Relaxed structures: Fe3PbSn

Shear strain was applied to Fe3PbSn between [0001] and [1-100]. The strain is the decrease of the right angle between them, in hundredths of a radian. Indices refer to the conventional cell of the ordered crystal (R-3m). Only the atoms relaxed in the strained cells.

Fe3PbSn (R-3m), +1.8% shear strain between [0001] and [1-100], spin-polarized, relaxed in PBE (VASP):
{"group": "C2/m", "cell": {"a": 9.313, "b": 5.376, "c": 7.455, "beta": 113.57}, "sites": [["Fe", "4i", 0.1077, 0.5, 0.35], ["Fe", "8j", 0.1288, 0.2626, 0.6508], ["Pb", "4i", 0.17, 0.5, 0.01], ["Sn", "4i", 0.1076, 0, 0.3202]]}

Fe3PbSn (R-3m), +3.6% shear strain between [0001] and [1-100], spin-polarized, relaxed in PBE (VASP):
{"group": "C2/m", "cell": {"a": 9.314, "b": 5.376, "c": 7.404, "beta": 112.71}, "sites": [["Fe", "4i", 0.1074, 0.5, 0.3503], ["Fe", "8j", 0.1287, 0.2622, 0.6512], ["Pb", "4i", 0.1701, 0.5, 0.0101], ["Sn", "4i", 0.1084, 0, 0.3204]]}

Fe3PbSn (R-3m), +5.4% shear strain between [0001] and [1-100], spin-polarized, relaxed in PBE (VASP):
{"group": "C2/m", "cell": {"a": 9.316, "b": 5.376, "c": 7.354, "beta": 111.84}, "sites": [["Fe", "4i", 0.1071, 0.5, 0.3514], ["Fe", "8j", 0.1289, 0.2611, 0.6515], ["Pb", "4i", 0.17, 0.5, 0.0099], ["Sn", "4i", 0.1087, 0, 0.3196]]}
